Relaxed structures: SrPbNd4O8

Biaxial strain was applied to SrPbNd4O8 in the (010) plane. Positive strain is tensile. Indices refer to the conventional cell of the ordered crystal (Amm2). The atoms and the rest of the lattice relaxed, so that the only stress is the imposed one.

SrPbNd4O8 (Amm2), +1.5% biaxial strain in the (010) plane, spin-polarized, relaxed in PBE:
{"group": "Amm2", "cell": {"a": 11.616, "b": 3.499, "c": 11.824}, "sites": [["Nd", "4c", 0.1748, 0, 0.6321], ["Nd", "4c", 0.3168, 0, 0.3654], ["O", "2a", 0, 0, 0.5381], ["O", "2b", 0.5, 0, 0.4639], ["O", "4c", 0.1388, 0, 0.2656], ["O", "4c", 0.2459, 0, 0.9995], ["O", "4c", 0.3463, 0, 0.7413], ["Pb", "2b", 0.5, 0, 0.1007], ["Sr", "2a", 0, 0, 0.8893]]}

SrPbNd4O8 (Amm2), +3% biaxial strain in the (010) plane, spin-polarized, relaxed in PBE:
{"group": "Amm2", "cell": {"a": 11.788, "b": 3.483, "c": 11.999}, "sites": [["Nd", "4c", 0.1738, 0, 0.6327], ["Nd", "4c", 0.3143, 0, 0.3649], ["O", "2a", 0, 0, 0.5389], ["O", "2b", 0.5, 0, 0.4626], ["O", "4c", 0.1383, 0, 0.2656], ["O", "4c", 0.2455, 0, 0.0002], ["O", "4c", 0.3421, 0, 0.743], ["Pb", "2b", 0.5, 0, 0.0955], ["Sr", "2a", 0, 0, 0.8903]]}

SrPbNd4O8 (Amm2), +3% biaxial strain in the (010) plane, other dimensions held, spin-polarized, relaxed in PBE:
{"group": "Amm2", "cell": {"a": 11.788, "b": 3.523, "c": 11.999}, "sites": [["Nd", "4c", 0.1742, 0, 0.6331], ["Nd", "4c", 0.3135, 0, 0.3645], ["O", "2a", 0, 0, 0.5386], ["O", "2b", 0.5, 0, 0.4623], ["O", "4c", 0.1386, 0, 0.2649], ["O", "4c", 0.2456, 0, 0.0005], ["O", "4c", 0.341, 0, 0.7443], ["Pb", "2b", 0.5, 0, 0.0929], ["Sr", "2a", 0, 0, 0.8917]]}
